Relaxed structures: ScCuO2

In ScCuO2, a fraction x of the Cu atoms was replaced by Rb. Every composition used one cell of 12 atoms with 3 of these sites, and the atoms and the lattice relaxed.

ScCuO2 (C2/m), relaxed in HSE06 (VASP):
{"group": "C2/m", "cell": {"a": 5.591, "b": 3.228, "c": 6.001, "beta": 108.17}, "sites": [["Cu", "2a", 0, 0, 0], ["O", "4i", 0.1071, 0, 0.3221], ["Sc", "2d", 0, 0.5, 0.5]]}

ScCuO2 (started in C2/m), relaxed in LDA+U (GPAW):
{"group": "R-3m", "cell": {"a": 3.16, "c": 16.859}, "sites": [["Cu", "3a", 0, 0, 0], ["O", "6c", 0, 0, 0.107], ["Sc", "3b", 0, 0, 0.5]]}

Sc3RbCu2O6 (C2/m), unstable to distortion according to a learned potential, relaxed in PBEsol (VASP) (doubtful: it relaxed to a cell whose proportions differ from the given one's by over 8%):
{"group": "C2/m", "cell": {"a": 5.683, "b": 9.565, "c": 6.337, "beta": 104.4}, "sites": [["Cu", "4g", 0, 0.3292, 0], ["O", "4i", 0.146, 0, 0.384], ["O", "8j", 0.1019, 0.3261, 0.304], ["Rb", "2a", 0, 0, 0], ["Sc", "2d", 0, 0.5, 0.5], ["Sc", "4h", 0, 0.167, 0.5]]}

Sc3RbCu2O6 (C2/m), unstable to distortion according to a learned potential, relaxed in r2SCAN (VASP):
{"group": "C2/m", "cell": {"a": 5.71, "b": 9.622, "c": 6.369, "beta": 104.06}, "sites": [["Cu", "4g", 0, 0.3291, 0], ["O", "4i", 0.1467, 0, 0.3837], ["O", "8j", 0.1032, 0.3262, 0.3042], ["Rb", "2a", 0, 0, 0], ["Sc", "2d", 0, 0.5, 0.5], ["Sc", "4h", 0, 0.167, 0.5]]}

Sc3RbCu2O6 (C2/m), unstable to distortion according to a learned potential, relaxed in LDA+U (GPAW):
{"group": "C2/m", "cell": {"a": 5.579, "b": 9.418, "c": 6.255, "beta": 103.4}, "sites": [["Cu", "4g", 0, 0.3293, 0], ["O", "4i", 0.1467, 0, 0.3818], ["O", "8j", 0.1069, 0.3269, 0.3045], ["Rb", "2a", 0, 0, 0], ["Sc", "2d", 0, 0.5, 0.5], ["Sc", "4h", 0, 0.1672, 0.5]]}

Sc3Rb2CuO6 (C2/m), unstable to distortion according to a learned potential, relaxed in PBEsol (VASP) (doubtful: it relaxed to a cell whose proportions differ from the given one's by over 8%):
{"group": "C2/m", "cell": {"a": 5.688, "b": 9.584, "c": 6.208, "beta": 96.76}, "sites": [["Cu", "2a", 0, 0, 0], ["O", "4i", 0.1493, 0, 0.7287], ["O", "8j", 0.1931, 0.339, 0.6481], ["Rb", "4g", 0, 0.3267, 0], ["Sc", "2d", 0, 0.5, 0.5], ["Sc", "4h", 0, 0.1685, 0.5]]}

Sc3Rb2CuO6 (C2/m), unstable to distortion according to a learned potential, relaxed in r2SCAN (VASP) (doubtful: two programs disagree under PBEsol):
{"group": "C2/m", "cell": {"a": 5.718, "b": 9.643, "c": 6.255, "beta": 96.88}, "sites": [["Cu", "2a", 0, 0, 0], ["O", "4i", 0.1508, 0, 0.7268], ["O", "8j", 0.1935, 0.339, 0.6482], ["Rb", "4g", 0, 0.3267, 0], ["Sc", "2d", 0, 0.5, 0.5], ["Sc", "4h", 0, 0.1681, 0.5]]}

ScRbO2 (R-3m), relaxed in HSE06 (VASP):
{"group": "R-3m", "cell": {"a": 3.258, "c": 19.221}, "sites": [["O", "6c", 0, 0, 0.2224], ["Rb", "3a", 0, 0, 0], ["Sc", "3b", 0, 0, 0.5]]}

ScRbO2 (R-3m), relaxed in r2SCAN (VASP):
{"group": "R-3m", "cell": {"a": 3.26, "c": 19.24}, "sites": [["O", "6c", 0, 0, 0.2227], ["Rb", "3a", 0, 0, 0], ["Sc", "3b", 0, 0, 0.5]]}

ScRbO2 (R-3m), relaxed in LDA+U (GPAW):
{"group": "R-3m", "cell": {"a": 3.193, "c": 18.816}, "sites": [["O", "6c", 0, 0, 0.223], ["Rb", "3a", 0, 0, 0], ["Sc", "3b", 0, 0, 0.5]]}
